NbNiSi3 (Cmmm)

NbNiSi3 was modelled from HfNiSi3 (Cmmm) by replacing Hf by Nb.

r2SCAN: meta-GGA DFT (our DFT code), gave the structure
HSE06: hybrid DFT (our DFT code), relaxed for itself
PBEsol: plane-wave DFT (our DFT code), relaxed for itself
PET-OMat-S: machine-learned potential, relaxed for itself

Computing times, on virtual CPUs of a shared AMD EPYC server
Method | k-points | One run
r2SCAN (our DFT code) | 9×8×8 | 82 s on 1 CPU
r2SCAN (VASP) | 9×8×8 | not given
PBEsol (our DFT code) | 9×8×8 | 62 s on 1 CPU
r2SCAN+rVV10 (our DFT code) | 9×8×8 | 45 s on 1 CPU
HSE06 (our DFT code) | 9×8×8 | 62 s on 12 CPUs
PET-OMat-S | n/a | under 1 s on 1 CPU
One run is the wall time to compute the 10-atom cell from scratch, at fixed geometry with those k-points, plus any analysis of its bands, orbitals and charges, which differs between methods.

The properties listed below are for a state with no moment on Ni. HSE06 tends to make a metal's bands too wide and its moments too large, so a GGA is often nearer to measurement. The density of states is a broadened average over interpolated bands, and can be 20% or more from the value at the Fermi level itself.

data_NbNiSi3
_symmetry_space_group_name_H-M 'Cmmm'
_symmetry_Int_Tables_number 65
_cell_length_a 3.826
_cell_length_b 20.206
_cell_length_c 3.683
_cell_angle_alpha 90
_cell_angle_beta 90
_cell_angle_gamma 90
loop_
_atom_site_label
_atom_site_fract_x
_atom_site_fract_y
_atom_site_fract_z
Si1 0 0.4431 0
Si2 0 0.0582 0.5
Si3 0 0.2804 0.5
Ni1 0 0.3862 0.5
Nb1 0 0.1817 0

Property | r2SCAN | HSE06 | PBEsol | PET-OMat-S
Formation energy (eV/atom) | −0.276 | −0.310 | −0.364 | −0.311
Volume per atom (Å³) | 14.24 | 14.07 | 14.10 | 14.42
Density of states at E_F (states/eV per atom) | 0.47 | 0.40 | 0.50 | n/a
Highest phonon at Γ (cm⁻¹) | n/a | n/a | 540 | 532

It has no band gap in r2SCAN. It has none in HSE06 either.

At 0 K, PBEsol finds it unstable, with imaginary vibration at the zone centre (down to 48i cm⁻¹).